Orthorhombic BaCoGe2 from first principles

The starting structure is that of LiSrGe2 (Pnma), with Li replaced by Co, and Sr replaced by Ba.

VASP relaxed the atoms and the lattice in PBE, with PBE PAW potentials (Co, Ge_d, Ba_sv_GW), a 520 eV cutoff, Gaussian smearing of 0.1 eV and 4×7×2 k-points along the computed cell's own vectors. The spins are collinear and spin–orbit coupling is left out, so no moment has an orbital part. An atom's moment is the part within a sphere round it, so the atoms' moments needn't add up to the cell's.

Computing times, on virtual CPUs of a shared Intel Xeon server
Method | k-points | Work | Runs | Total CPU time
PBE (VASP) | 4×7×2 | 1 cell of 16 atoms, relaxed | 8 | 7.5 h
A total includes any relaxation, mostly from another method's geometry, and further runs for band edges, spin states, other properties or references, whose cells and meshes can differ.

The atoms moved far, or the cell changed much in shape, as it relaxed. So its bonds may not be those of the starting structure. The PBE formation energy is against the pure elements, each relaxed by the same method, and has no fitted corrections. In a test on known compounds, such values lay typically 0.05 eV per atom from measured enthalpies, and over 0.18 in one case of ten. It doesn't show whether the crystal is stable against other compounds.

The crystal is orthorhombic, Pnma (No. 62), with a = 7.466 Å, b = 4.060 Å, c = 12.577 Å. These and the sites are of the conventional cell, and the computed one has 16 atoms.

Element | Site | Position | Spin moment in PBE (μB)
Co | 4c | 0.0426, 1/4, 0.4405 | 0.00
Ge | 4c | 0.1077, 1/4, 0.6280 | 0.00
Ge | 4c | 0.2168, 3/4, 0.4283 | 0.00
Ba | 4c | 0.0423, 1/4, 0.1656 | 0.00

Property | Method and value
Net spin moment of the 16-atom cell | PBE gives 0.00 μB
Formation energy | PBE gives −0.411 eV/atom
Volume | PBE gives 23.83 Å³ per atom

In PBE the state given has no atom with a moment of 0.1 μB or more, and no gap or one of under 0.1 eV. Its spins started with sizes of 2.5 μB on Co. The crystal was first relaxed from a start with parallel spins, and two other patterns of signs were then tried at that geometry. Both ended with much the same moments as the first. An order that wasn't tried may lie lower. The relaxation kept the symmetry of the atoms and their starting spins. Any distortions of under 0.02 Å were then averaged out.